Relaxed structures: La2Si3O9

In La2Si3O9, every La atom was replaced by Y, In or Lu. Each began in the structure of La2Si3O9, and the atoms and the lattice relaxed within its symmetry.

Y2Si3O9 (P63/mcm), held on the lattice of La2Si3O9, relaxed in LDA (VASP):
{"group": "P6_3/mcm", "cell": {"a": 6.657, "c": 10.042}, "sites": [["O", "6g", 0, 0.2268, 0.75], ["O", "12k", 0, 0.3969, 0.1142], ["Si", "6g", 0, 0.2612, 0.25], ["Y", "4d", "1/3", "2/3", 0]]}
